Relaxed structures: Sr2CoN2O8

Hydrostatic pressure was applied to Sr2CoN2O8. The atoms and the lattice relaxed at each pressure.

Sr2CoN2O8 (C2/m), spin-polarized, relaxed in r2SCAN (VASP):
{"group": "C2/m", "cell": {"a": 11.425, "b": 4.86, "c": 6.283, "beta": 103.45}, "sites": [["Co", "2a", 0, 0, 0], ["N", "4i", 0.1391, 0.5, 0.209], ["O", "4i", 0.0536, 0.5, 0.3203], ["O", "4i", 0.2477, 0, 0.6546], ["O", "8j", 0.1328, 0.2644, 0.0712], ["Sr", "4i", 0.1767, 0.5, 0.7186]]}

Sr2CoN2O8 (C2/m), at 2 GPa, spin-polarized, relaxed in PBEsol (VASP) (doubtful):
{"group": "C2/m", "cell": {"a": 11.224, "b": 4.738, "c": 6.206, "beta": 104.06}, "sites": [["Co", "2a", 0, 0, 0], ["N", "4i", 0.1336, 0.5, 0.2124], ["O", "4i", 0.0505, 0.5, 0.3239], ["O", "4i", 0.2496, 0.5, 0.3411], ["O", "8j", 0.1273, 0.2546, 0.0636], ["Sr", "4i", 0.1766, 0.5, 0.7235]]}

Sr2CoN2O8 (C2/m), at 4 GPa, spin-polarized, relaxed in PBEsol (VASP) (doubtful):
{"group": "C2/m", "cell": {"a": 11.138, "b": 4.717, "c": 6.156, "beta": 104.1}, "sites": [["Co", "2a", 0, 0, 0], ["N", "4i", 0.1344, 0.5, 0.2121], ["O", "4i", 0.0504, 0.5, 0.3239], ["O", "4i", 0.2487, 0, 0.6574], ["O", "8j", 0.1281, 0.2546, 0.063], ["Sr", "4i", 0.1763, 0.5, 0.7221]]}

Sr2CoN2O8 (C2/m), at 8 GPa, spin-polarized, relaxed in r2SCAN (VASP) (doubtful: the cells may be in different spin or electronic states, so their differences needn't come from the stated change):
{"group": "C2/m", "cell": {"a": 11.088, "b": 4.703, "c": 6.096, "beta": 104.06}, "sites": [["Co", "2a", 0, 0, 0], ["N", "4i", 0.138, 0.5, 0.2078], ["O", "4i", 0.0512, 0.5, 0.3197], ["O", "4i", 0.2449, 0, 0.6532], ["O", "8j", 0.1321, 0.2575, 0.0653], ["Sr", "4i", 0.1744, 0.5, 0.7167]]}

Sr2CoN2O8 (C2/m), at 8 GPa, spin-polarized, relaxed in PBEsol (VASP):
{"group": "C2/m", "cell": {"a": 10.989, "b": 4.676, "c": 6.071, "beta": 104.23}, "sites": [["Co", "2a", 0, 0, 0], ["N", "4i", 0.1358, 0.5, 0.2115], ["O", "4i", 0.0503, 0.5, 0.3234], ["O", "4i", 0.2457, 0, 0.6547], ["O", "8j", 0.1294, 0.2544, 0.0617], ["Sr", "4i", 0.1758, 0.5, 0.7199]]}
